Relaxed structures: Ca2NiN2

In Ca2NiN2, one N atom in 12 was replaced by O or As. All runs used one cell of 30 atoms, in which the atoms and the lattice relaxed.

Ca2NiN2 (I4/mmm), spin-polarized, relaxed in r2SCAN+rVV10:
{"group": "I4/mmm", "cell": {"a": 3.544, "c": 12.038}, "sites": [["Ca", "4e", 0, 0, 0.3478], ["N", "4e", 0, 0, 0.1447], ["Ni", "2a", 0, 0, 0]]}

Ca2NiN2 (I4/mmm), spin-polarized, relaxed in r2SCANh:
{"group": "I4/mmm", "cell": {"a": 3.556, "c": 12.098}, "sites": [["Ca", "4e", 0, 0, 0.3466], ["N", "4e", 0, 0, 0.1439], ["Ni", "2a", 0, 0, 0]]}

O substituting for N in Ca2NiN2 (I4/mmm), 1 in 12, spin-polarized, relaxed in HSE06:
30
Lattice="-0.0044 -7.111 0 5.323 1.781 6.0869 -5.323 -1.781 6.0869" pbc="T T T"
Ni -0.002 -3.555 0
N 0 0 1.743
O -0.002 -3.555 1.866
Ca -3.571 -7.104 4.207
Ca -3.571 -3.571 4.201
Ca -0.002 -3.555 4.216
Ca 3.566 -3.54 4.201
Ca 0 0 4.207
Ca 3.566 -0.007 4.207
N -1.762 -5.331 4.331
N 1.762 -5.325 4.332
N -1.767 -1.786 4.332
N 1.758 -1.78 4.331
Ni -1.794 -5.33 6.075
Ni 1.775 -5.331 6.076
Ni -1.779 -1.78 6.076
Ni 1.79 -1.781 6.075
N -1.809 -5.331 7.822
N 1.786 -5.341 7.824
N -1.79 -1.77 7.824
N 1.805 -1.78 7.822
Ca -3.563 -7.105 7.97
Ca -0.002 -3.555 7.996
Ca 3.544 -3.568 7.979
Ca -3.548 -3.543 7.979
Ca 0 0 7.962
Ca 3.559 -0.006 7.97
N -0.002 -3.555 10.398
N 0 0 10.421
Ni 0 0 12.166

O substituting for N in Ca2NiN2 (I4/mmm), 1 in 12, spin-polarized, relaxed in r2SCAN:
30
Lattice="-0.0017 -7.101 0 5.3126 1.7766 6.0326 -5.3126 -1.7766 6.0326" pbc="T T T"
N 0 0 1.744
O -0.001 -3.551 1.85
Ca -3.552 -7.1 4.194
Ca -3.558 -3.56 4.191
Ca -0.001 -3.551 4.2
Ca 3.556 -3.541 4.191
Ca 0 0 4.198
Ca 3.55 -0.001 4.194
N -1.761 -5.321 4.283
N 1.762 -5.316 4.281
N -1.764 -1.785 4.281
N 1.759 -1.78 4.283
Ni -1.793 -5.321 6.026
Ni 1.771 -5.319 6.025
Ni -1.773 -1.782 6.025
Ni 1.792 -1.78 6.026
N -1.795 -5.321 7.769
N 1.788 -5.333 7.768
N -1.789 -1.768 7.768
N 1.793 -1.78 7.769
Ca -3.56 -7.09 7.867
Ca -0.001 -3.551 7.888
Ca 3.546 -3.557 7.877
Ca -3.548 -3.544 7.877
Ca 0 0 7.864
Ca 3.558 -0.011 7.867
N -0.001 -3.551 10.303
N 0 0 10.319
Ni -0.001 -3.551 12.055
Ni 0 0 12.061

O substituting for N in Ca2NiN2 (I4/mmm), 1 in 12, spin-polarized, relaxed in r2SCAN+rVV10:
30
Lattice="-0.0013 -7.0735 0 5.2902 1.7694 6.0166 -5.2902 -1.7694 6.0166" pbc="T T T"
N 0 0 1.743
O -0.001 -3.537 1.849
Ca -3.536 -7.073 4.185
Ca -3.543 -3.545 4.182
Ca -0.001 -3.537 4.191
Ca 3.542 -3.528 4.182
Ca 0 0 4.19
Ca 3.535 -0.001 4.185
N -1.754 -5.3 4.269
N 1.756 -5.296 4.267
N -1.757 -1.778 4.267
N 1.753 -1.773 4.269
Ni -1.786 -5.3 6.01
Ni 1.764 -5.299 6.009
Ni -1.766 -1.775 6.009
Ni 1.785 -1.773 6.01
N 1.781 -5.312 7.75
N -1.782 -1.761 7.75
Ca -3.546 -7.062 7.844
N -1.787 -5.301 7.751
N 1.786 -1.772 7.751
Ca 0 0 7.84
Ca 3.544 -0.011 7.844
Ca -3.535 -3.531 7.854
Ca -0.001 -3.537 7.864
Ca 3.533 -3.542 7.854
N -0.001 -3.537 10.275
N 0 0 10.288
Ni -0.001 -3.537 12.024
Ni 0 0 12.028

O substituting for N in Ca2NiN2 (I4/mmm), 1 in 12, spin-polarized, relaxed in r2SCANh:
30
Lattice="-0.0035 -7.0985 0 5.3116 1.7772 6.0481 -5.3116 -1.7772 6.0481" pbc="T T T"
N 0 0 1.74
O -0.002 -3.549 1.856
Ca -3.559 -7.094 4.195
Ca -3.561 -3.562 4.189
Ca -0.002 -3.549 4.2
Ca 3.557 -3.536 4.189
Ca 0 0 4.196
Ca 3.556 -0.005 4.195
N -1.76 -5.321 4.298
N 1.76 -5.315 4.3
N -1.763 -1.783 4.3
N 1.756 -1.778 4.298
Ni -1.792 -5.32 6.039
Ni 1.771 -5.32 6.039
Ni -1.774 -1.779 6.039
Ni 1.789 -1.779 6.039
N -1.801 -5.321 7.779
N 1.785 -5.331 7.78
N -1.788 -1.768 7.78
N 1.798 -1.777 7.779
Ca -3.558 -7.091 7.902
Ca 3.541 -3.558 7.911
Ca -3.545 -3.54 7.911
Ca -0.002 -3.549 7.927
Ca 0 0 7.896
Ca 3.554 -0.008 7.902
N -0.002 -3.549 10.331
N 0 0 10.351
Ni -0.002 -3.549 12.092
Ni 0 0 12.089

As substituting for N in Ca2NiN2 (I4/mmm), 1 in 12, spin-polarized, relaxed in HSE06:
30
Lattice="0.007 -7.2575 0 5.4396 1.8091 6.1962 -5.4396 -1.8091 6.1962" pbc="T T T"
Ni 0 0 0.038
As 0.004 -3.629 1.777
N 0 0 1.795
Ca -3.608 -3.613 4.245
Ca 3.615 -3.644 4.245
Ca -3.668 -7.272 4.305
Ca 0 0 4.266
Ca 3.675 0.014 4.305
N -1.861 -5.476 4.466
N 1.857 -5.48 4.457
Ca 0.004 -3.629 4.521
N -1.85 -1.777 4.457
N 1.868 -1.782 4.466
Ni -1.821 -5.468 6.22
Ni 1.802 -5.473 6.2
Ni -1.795 -1.784 6.2
Ni 1.828 -1.79 6.22
N -1.78 -5.467 7.971
N 1.774 -5.464 7.959
Ca 0.004 -3.629 8.034
N -1.767 -1.793 7.959
N 1.787 -1.791 7.971
Ca 0 0 8.14
Ca -3.485 -7.378 8.163
Ca 3.473 -3.751 8.17
Ca -3.466 -3.507 8.17
Ca 3.492 0.121 8.163
N 0.004 -3.629 10.318
N 0 0 10.66
Ni 0.004 -3.629 12.025

As substituting for N in Ca2NiN2 (I4/mmm), 1 in 12, spin-polarized, relaxed in r2SCAN:
30
Lattice="0.006 -7.2439 0 5.4314 1.8065 6.1395 -5.4314 -1.8065 6.1395" pbc="T T T"
Ni 0 0 0.023
As 0.003 -3.622 1.801
N 0 0 1.773
Ca -3.605 -3.611 4.239
Ca 3.611 -3.633 4.239
Ca 0 0 4.248
Ca -3.667 -7.252 4.293
Ca 3.672 0.008 4.293
N -1.858 -5.473 4.408
N 1.857 -5.477 4.404
N -1.851 -1.767 4.404
N 1.864 -1.771 4.408
Ca 0.003 -3.622 4.532
Ni 1.791 -5.462 6.142
Ni -1.785 -1.782 6.142
Ni -1.813 -5.453 6.155
Ni 1.819 -1.791 6.155
N -1.793 -5.455 7.902
N 1.758 -5.454 7.899
Ca 0.003 -3.622 7.944
N -1.752 -1.79 7.899
N 1.799 -1.789 7.902
Ca 0 0 8.036
Ca -3.474 -7.366 8.056
Ca 3.462 -3.745 8.055
Ca -3.456 -3.499 8.055
Ca 3.48 0.122 8.056
N 0.003 -3.622 10.235
N 0 0 10.541
Ni 0.003 -3.622 11.945

As substituting for N in Ca2NiN2 (I4/mmm), 1 in 12, spin-polarized, relaxed in r2SCAN+rVV10:
30
Lattice="0.0054 -7.2112 0 5.4118 1.7988 6.1233 -5.4118 -1.7988 6.1233" pbc="T T T"
Ni 0 0 0.021
As 0.003 -3.606 1.805
N 0 0 1.768
Ca -3.591 -3.595 4.232
Ca 3.596 -3.616 4.232
Ca 0 0 4.235
Ca -3.652 -7.219 4.283
Ca 3.658 0.007 4.283
N 1.847 -5.451 4.388
N -1.851 -5.448 4.393
N -1.842 -1.76 4.388
N 1.856 -1.763 4.393
Ca 0.003 -3.606 4.527
Ni -1.808 -5.43 6.138
Ni 1.782 -5.439 6.125
Ni -1.777 -1.772 6.125
Ni 1.813 -1.781 6.138
N -1.788 -5.43 7.883
N 1.747 -5.428 7.879
Ca 0.003 -3.606 7.922
N -1.741 -1.784 7.879
N 1.793 -1.781 7.883
Ca -3.46 -7.332 8.031
Ca 3.447 -3.727 8.028
Ca -3.442 -3.484 8.028
Ca 0 0 8.018
Ca 3.465 0.121 8.031
N 0.003 -3.606 10.212
N 0 0 10.51
Ni 0.003 -3.606 11.92

As substituting for N in Ca2NiN2 (I4/mmm), 1 in 12, spin-polarized, relaxed in r2SCANh:
30
Lattice="0.0059 -7.2424 0 5.4314 1.8061 6.158 -5.4314 -1.8061 6.158" pbc="T T T"
Ni 0 0 0.031
As 0.003 -3.621 1.783
N 0 0 1.779
Ca -3.603 -3.609 4.239
Ca 3.609 -3.634 4.239
Ca -3.663 -7.253 4.293
Ca 0 0 4.251
Ca 3.669 0.011 4.293
N -1.858 -5.468 4.432
N 1.854 -5.471 4.424
N -1.848 -1.771 4.424
N 1.864 -1.775 4.432
Ca 0.003 -3.621 4.52
Ni -1.816 -5.455 6.178
Ni 1.795 -5.462 6.161
Ni -1.789 -1.781 6.161
Ni 1.822 -1.788 6.178
N -1.785 -5.454 7.923
N 1.763 -5.452 7.914
N -1.757 -1.79 7.914
N 1.791 -1.788 7.923
Ca 0.003 -3.621 7.973
Ca -3.477 -7.363 8.095
Ca 3.465 -3.742 8.097
Ca -3.459 -3.5 8.097
Ca 0 0 8.078
Ca 3.483 0.12 8.095
N 0.003 -3.621 10.262
N 0 0 10.586
Ni 0.003 -3.621 11.966
